Relaxed structures: Ba4AgGe

One point defect at a time was put into Ba4AgGe: Ge-on-Ag antisite; Ba vacancy (site 1 of 2); C interstitial. The perfect cell has 24 atoms. Its lattice was held, and the atoms relaxed.

Ba4AgGe (C2/c), relaxed in PBEsol:
{"group": "C2/c", "cell": {"a": 10.573, "b": 14.954, "c": 7.708, "beta": 127.04}, "sites": [["Ag", "4e", 0, 0.0003, 0.25], ["Ba", "8f", 0.1322, 0.1886, 0.103], ["Ba", "8f", 0.1909, 0.4485, 0.2546], ["Ge", "4e", 0, 0.3651, 0.75]]}

A neutral Ge-on-Ag antisite in Ba4AgGe (C2/c), 24-atom cell, relaxed in PBEsol:
24
Lattice="-0.6186 -7.4772 -6.1551 -0.6186 7.4772 -6.1551 10.5729 0 0.0428" pbc="T T T"
Ba 4.86 -0.785 -10.766
Ba 0.904 -0.785 -10.745
Ag 8.169 -0.067 -10.734
Ba 6.063 2.772 -9.834
Ba 7.857 -2.909 -8.594
Ge 0.426 -2.035 -7.672
Ag 5.673 0.015 -7.657
Ba 8.973 0.654 -7.676
Ge 5.958 5.443 -7.683
Ba 2.372 0.942 -7.571
Ba 3.639 -2.611 -6.672
Ba 9.099 4.568 -6.719
Ba 0.32 -4.705 -5.522
Ba 5.526 2.747 -5.499
Ge 3.501 -5.417 -4.6
Ba 0.273 -0.803 -4.568
Ba 6.729 -0.803 -4.632
Ge 3.501 0.084 -4.6
Ge 8.787 1.947 -4.579
Ba 1.476 2.747 -3.702
Ba 3.363 -2.611 -2.529
Ba 4.63 0.942 -1.629
Ag 1.329 0.015 -1.543
Ba 8.602 0.654 -1.482

A neutral Ba vacancy (site 1 of 2) in Ba4AgGe (C2/c), 24-atom cell, relaxed in PBEsol:
23
Lattice="-0.6186 -7.4772 -6.1551 -0.6186 7.4772 -6.1551 10.5729 0 0.0428" pbc="T T T"
Ba 0.684 -0.745 -10.784
Ge 2.801 1.944 -10.575
Ag 7.845 -0.097 -10.522
Ba 6.039 2.817 -9.824
Ba 8.126 -2.826 -8.489
Ba 2.657 4.57 -8.375
Ag 6.129 -0.254 -8.229
Ba 9.423 0.918 -7.686
Ge 0.819 -2.009 -7.639
Ba 2.9 0.647 -7.577
Ba 8.776 4.697 -6.728
Ba 3.936 -2.744 -6.4
Ba 0.426 -4.711 -5.582
Ba 6.301 0.502 -4.868
Ba 5.315 5.697 -4.813
Ge 9.155 2.16 -4.595
Ba -0.3 -1.023 -4.521
Ag 2.967 -0.25 -4.166
Ba 1.664 2.819 -3.709
Ge 6.53 -1.642 -2.082
Ag 1.254 -0.102 -1.742
Ba 4.472 0.864 -1.363
Ba 8.527 0.899 -1.446

A neutral C interstitial in Ba4AgGe (C2/c), 24-atom cell, relaxed in PBEsol:
25
Lattice="-0.6186 -7.4772 -6.1551 -0.6186 7.4772 -6.1551 10.5729 0 0.0428" pbc="T T T"
Ag 8.199 -0.081 -10.905
Ba 0.894 -0.776 -10.701
Ba 4.861 -0.752 -10.61
Ba 5.86 2.701 -9.638
Ba 7.828 -2.843 -8.553
Ba 8.917 0.725 -7.682
Ge 0.338 -1.994 -7.65
Ge 5.715 5.406 -7.554
Ba 1.998 1.166 -7.406
Ag 5.438 0.051 -7.284
Ba 3.588 -2.793 -6.826
Ba 9.233 4.439 -6.763
C -0.102 1.964 -5.818
Ba 0.095 -4.626 -5.495
Ba 5.644 2.851 -5.325
Ag 3.803 0.022 -4.824
Ge 3.344 -5.416 -4.55
Ba 6.931 -1.042 -4.567
Ba 0.388 -0.566 -4.634
Ge 8.897 2.022 -4.571
Ba 1.442 2.781 -3.637
Ba 3.267 -2.657 -2.523
Ba 8.326 0.683 -1.508
Ba 4.345 0.765 -1.468
Ag 0.994 -0.018 -1.337
